Relaxed structures: TiRuAl2

In TiRuAl2, every Ti atom was replaced by Zr or Hf. Each began in the structure of TiRuAl2, and the atoms and the lattice relaxed within its symmetry.

TiRuAl2 (F-43m), relaxed in SCAN+rVV10 (VASP):
{"group": "F-43m", "cell": {"a": 6.099}, "sites": [["Al", "4b", 0, 0, 0.5], ["Al", "4d", 0.25, 0.25, 0.75], ["Ru", "4c", 0.25, 0.25, 0.25], ["Ti", "4a", 0, 0, 0]]}

ZrRuAl2 (F-43m), relaxed in PBEsol (VASP):
{"group": "F-43m", "cell": {"a": 6.307}, "sites": [["Al", "4b", 0, 0, 0.5], ["Al", "4d", 0.25, 0.25, 0.75], ["Ru", "4c", 0.25, 0.25, 0.25], ["Zr", "4a", 0, 0, 0]]}

ZrRuAl2 (F-43m), relaxed in SCAN+rVV10 (VASP):
{"group": "F-43m", "cell": {"a": 6.316}, "sites": [["Al", "4b", 0, 0, 0.5], ["Al", "4d", 0.25, 0.25, 0.75], ["Ru", "4c", 0.25, 0.25, 0.25], ["Zr", "4a", 0, 0, 0]]}

HfRuAl2 (F-43m), relaxed in PBEsol (VASP):
{"group": "F-43m", "cell": {"a": 6.276}, "sites": [["Al", "4b", 0, 0, 0.5], ["Al", "4d", 0.25, 0.25, 0.75], ["Hf", "4a", 0, 0, 0], ["Ru", "4c", 0.25, 0.25, 0.25]]}

HfRuAl2 (F-43m), relaxed in SCAN+rVV10 (VASP):
{"group": "F-43m", "cell": {"a": 6.267}, "sites": [["Al", "4b", 0, 0, 0.5], ["Al", "4d", 0.25, 0.25, 0.75], ["Hf", "4a", 0, 0, 0], ["Ru", "4c", 0.25, 0.25, 0.25]]}

HfRuAl2 (F-43m), held on the lattice of TiRuAl2, relaxed in r2SCAN (VASP):
{"group": "F-43m", "cell": {"a": 6.118}, "sites": [["Al", "4b", 0, 0, 0.5], ["Al", "4d", 0.25, 0.25, 0.75], ["Hf", "4a", 0, 0, 0], ["Ru", "4c", 0.25, 0.25, 0.25]]}

HfRuAl2 (F-43m), held on the lattice of TiRuAl2, relaxed in PBEsol (VASP):
{"group": "F-43m", "cell": {"a": 6.095}, "sites": [["Al", "4b", 0, 0, 0.5], ["Al", "4d", 0.25, 0.25, 0.75], ["Hf", "4a", 0, 0, 0], ["Ru", "4c", 0.25, 0.25, 0.25]]}

HfRuAl2 (F-43m), held on the lattice of TiRuAl2, relaxed in SCAN+rVV10 (VASP):
{"group": "F-43m", "cell": {"a": 6.099}, "sites": [["Al", "4b", 0, 0, 0.5], ["Al", "4d", 0.25, 0.25, 0.75], ["Hf", "4a", 0, 0, 0], ["Ru", "4c", 0.25, 0.25, 0.25]]}
